Relaxed structures: HfZrGe2O8

In HfZrGe2O8, one Ge atom in 4 (site 2 of 2) was replaced by Al, Si or Ga. All runs used one cell of 24 atoms, in which the atoms and the lattice relaxed.

Al substituting for Ge (site 2 of 2) in HfZrGe2O8 (I-4), 1 in 4, spin-polarized, relaxed in PBEsol:
24
Lattice="-2.4328 -2.4338 -5.2336 2.4328 2.4338 -5.2336 4.865 -4.8668 0" pbc="T T T"
O 3.561 -4.032 -9.583
O 1.28 -0.847 -9.595
Hf 2.432 -4.867 -7.816
Al 4.865 -2.433 -7.841
O 4.017 -3.766 -6.974
O 0.843 -1.133 -6.986
O 3.259 -6.028 -6.107
O 1.605 -3.706 -6.107
O 3.283 -1.118 -6.116
O 1.582 1.118 -6.116
Zr 0.034 -4.856 -5.232
Zr 4.83 -4.878 -5.232
Ge 7.275 -2.452 -5.233
Ge 2.455 -2.414 -5.233
O 1.152 -1.586 -4.362
O 3.736 -3.269 -4.349
O 3.759 -5.711 -3.486
O 1.105 -4.023 -3.486
O 3.738 -0.851 -3.488
O 1.127 0.851 -3.488
Hf 0 -2.434 -2.652
Ge 2.433 0 -2.628
O 1.589 -1.301 -1.753
O 3.281 -3.534 -1.74

Si substituting for Ge (site 2 of 2) in HfZrGe2O8 (I-4), 1 in 4, relaxed in PBEsol:
24
Lattice="-2.4138 -2.4134 -5.2476 2.4138 2.4134 -5.2476 4.829 -4.8281 0" pbc="T T T"
O 3.517 -4.018 -9.64
O 1.318 -0.833 -9.615
Ge 0 -2.414 -7.87
O 4.017 -3.624 -7.051
O 0.839 -1.118 -7.001
O 3.244 -5.934 -6.123
O 1.585 -3.722 -6.123
O 3.228 -1.092 -6.107
O 1.6 1.092 -6.107
Zr 4.819 -4.806 -5.249
Ge -2.404 -2.42 -5.247
Ge 2.405 -2.407 -5.247
Zr 4.838 -0.023 -5.249
O 3.727 -3.224 -4.392
O 1.097 -1.581 -4.367
O 3.622 -5.639 -3.451
O 1.208 -4.017 -3.451
O 3.715 -0.84 -3.487
O 1.114 0.84 -3.487
Si 2.415 -4.828 -2.627
Hf 0 -2.414 -2.624
Hf 4.829 -2.414 -2.623
O 3.226 -3.618 -1.803
O 1.576 -1.296 -1.753

Ga substituting for Ge (site 2 of 2) in HfZrGe2O8 (I-4), 1 in 4, spin-polarized, relaxed in PBEsol:
24
Lattice="-2.4431 -2.4428 -5.2423 2.4431 2.4428 -5.2423 4.8866 -4.886 0" pbc="T T T"
O 3.573 -4.044 -9.603
O 1.272 -0.85 -9.61
Ga 4.886 -2.443 -7.856
Hf 2.443 -4.886 -7.835
O 4.018 -3.823 -6.965
O 0.848 -1.138 -6.999
O 3.277 -6.058 -6.116
O 1.61 -3.713 -6.116
O 3.297 -1.125 -6.124
O 1.589 1.125 -6.124
Zr 0.023 -4.867 -5.242
Zr 4.864 -4.905 -5.242
Ge 7.301 -2.458 -5.242
Ge 2.472 -2.428 -5.242
O 3.757 -3.285 -4.36
O 1.171 -1.593 -4.368
O 3.82 -5.751 -3.514
O 1.067 -4.02 -3.514
O 3.752 -0.854 -3.491
O 1.134 0.854 -3.491
Hf 0 -2.443 -2.649
Ge 2.443 0 -2.632
O 1.595 -1.305 -1.757
O 3.312 -3.506 -1.723
